Relaxed structures: AlPS4

The crystal structure of AlPS4 was changed from P-42c to P222 or I222. The composition was held, and the atoms and the lattice relaxed within each structure's symmetry.

AlPS4 (P222), relaxed in PBE+D3(BJ) (VASP):
{"group": "P222", "cell": {"a": 5.637, "b": 5.64, "c": 9.205}, "sites": [["Al", "1a", 0, 0, 0], ["Al", "1f", 0.5, 0, 0.5], ["P", "1c", 0, 0.5, 0], ["P", "1d", 0, 0, 0.5], ["S", "4u", 0.215, 0.2758, 0.1188], ["S", "4u", 0.2254, 0.2105, 0.6216]]}

AlPS4 (I222), relaxed in PBE+D3(BJ) (VASP):
{"group": "I222", "cell": {"a": 5.499, "b": 5.642, "c": 9.121}, "sites": [["Al", "2d", 0, 0.5, 0], ["P", "2a", 0, 0, 0], ["S", "8k", 0.2139, 0.2234, 0.8757]]}
